Relaxed structures: Ni2Pd2Si

In Ni2Pd2Si, every Ni atom was replaced by Co or Pt. Each began in the structure of Ni2Pd2Si, and the atoms and the lattice relaxed within its symmetry.

Ni2Pd2Si (Cmmm), relaxed in r2SCAN (VASP):
{"group": "Cmmm", "cell": {"a": 3.525, "b": 9.669, "c": 3.914}, "sites": [["Ni", "4i", 0, 0.348, 0], ["Pd", "4j", 0, 0.144, 0.5], ["Si", "2a", 0, 0, 0]]}

Ni2Pd2Si (Cmmm), relaxed in PBEsol (VASP):
{"group": "Cmmm", "cell": {"a": 3.484, "b": 9.655, "c": 3.899}, "sites": [["Ni", "4i", 0, 0.3454, 0], ["Pd", "4j", 0, 0.1439, 0.5], ["Si", "2a", 0, 0, 0]]}

Co2Pd2Si (Cmmm), spin-polarized, relaxed in PBEsol (VASP):
{"group": "Cmmm", "cell": {"a": 3.598, "b": 9.384, "c": 3.911}, "sites": [["Co", "4i", 0, 0.342, 0], ["Pd", "4j", 0, 0.1456, 0.5], ["Si", "2a", 0, 0, 0]]}

Pd2Pt2Si (Cmmm), relaxed in PBEsol (VASP):
{"group": "Cmmm", "cell": {"a": 3.891, "b": 9.89, "c": 3.908}, "sites": [["Pd", "4j", 0, 0.145, 0.5], ["Pt", "4i", 0, 0.3552, 0], ["Si", "2a", 0, 0, 0]]}

Pd2Pt2Si (Cmmm), held on the lattice of Ni2Pd2Si, relaxed in r2SCAN (VASP):
{"group": "Cmmm", "cell": {"a": 3.526, "b": 9.668, "c": 3.913}, "sites": [["Pd", "4j", 0, 0.1412, 0.5], ["Pt", "4i", 0, 0.3524, 0], ["Si", "2a", 0, 0, 0]]}

Pd2Pt2Si (Cmmm), held on the lattice of Ni2Pd2Si, relaxed in PBEsol (VASP):
{"group": "Cmmm", "cell": {"a": 3.484, "b": 9.656, "c": 3.899}, "sites": [["Pd", "4j", 0, 0.1414, 0.5], ["Pt", "4i", 0, 0.3514, 0], ["Si", "2a", 0, 0, 0]]}
